Relaxed structures: Ba4As2O

In Ba4As2O, every Ba atom was replaced by Ca, Sr or Pb. Each began in the structure of Ba4As2O, and the atoms and the lattice relaxed within its symmetry.

Sr4As2O (I4/mmm), held on the lattice of Ba4As2O, relaxed in PBEsol (VASP):
{"group": "I4/mmm", "cell": {"a": 5.152, "c": 17.133}, "sites": [["As", "4e", 0, 0, 0.1338], ["O", "2b", 0, 0, 0.5], ["Sr", "4c", 0, 0.5, 0], ["Sr", "4e", 0, 0, 0.3273]]}
